Relaxed structures: TiW2TaC4

In TiW2TaC4, every Ti atom was replaced by Zr or Hf. Each began in the structure of TiW2TaC4, and the atoms and the lattice relaxed within its symmetry.

TiW2TaC4 (C2/m), relaxed in PBEsol (VASP):
{"group": "C2/m", "cell": {"a": 10.202, "b": 3.071, "c": 5.357, "beta": 99.68}, "sites": [["C", "4i", 0.1193, 0, 0.374], ["C", "4i", 0.1304, 0.5, 0.8759], ["Ta", "2a", 0, 0, 0], ["Ti", "2d", 0, 0.5, 0.5], ["W", "4i", 0.2491, 0, 0.7286]]}

ZrW2TaC4 (C2/m), relaxed in PBEsol (VASP):
{"group": "C2/m", "cell": {"a": 10.38, "b": 3.137, "c": 5.46, "beta": 100.16}, "sites": [["C", "4i", 0.1272, 0, 0.3665], ["C", "4i", 0.132, 0.5, 0.8859], ["Ta", "2a", 0, 0, 0], ["W", "4i", 0.2494, 0, 0.7341], ["Zr", "2d", 0, 0.5, 0.5]]}

HfW2TaC4 (C2/m), relaxed in PBEsol (VASP):
{"group": "C2/m", "cell": {"a": 10.35, "b": 3.127, "c": 5.441, "beta": 100.15}, "sites": [["C", "4i", 0.125, 0, 0.3682], ["C", "4i", 0.1317, 0.5, 0.8834], ["Hf", "2d", 0, 0.5, 0.5], ["Ta", "2a", 0, 0, 0], ["W", "4i", 0.2498, 0, 0.733]]}

HfW2TaC4 (C2/m), held on the lattice of TiW2TaC4, relaxed in r2SCAN (VASP):
{"group": "C2/m", "cell": {"a": 10.27, "b": 3.087, "c": 5.387, "beta": 99.44}, "sites": [["C", "4i", 0.1237, 0, 0.3666], ["C", "4i", 0.1314, 0.5, 0.8834], ["Hf", "2d", 0, 0.5, 0.5], ["Ta", "2a", 0, 0, 0], ["W", "4i", 0.249, 0, 0.7301]]}

HfW2TaC4 (C2/m), held on the lattice of TiW2TaC4, relaxed in PBEsol (VASP):
{"group": "C2/m", "cell": {"a": 10.202, "b": 3.071, "c": 5.357, "beta": 99.68}, "sites": [["C", "4i", 0.125, 0, 0.3682], ["C", "4i", 0.1315, 0.5, 0.8833], ["Hf", "2d", 0, 0.5, 0.5], ["Ta", "2a", 0, 0, 0], ["W", "4i", 0.2492, 0, 0.7342]]}
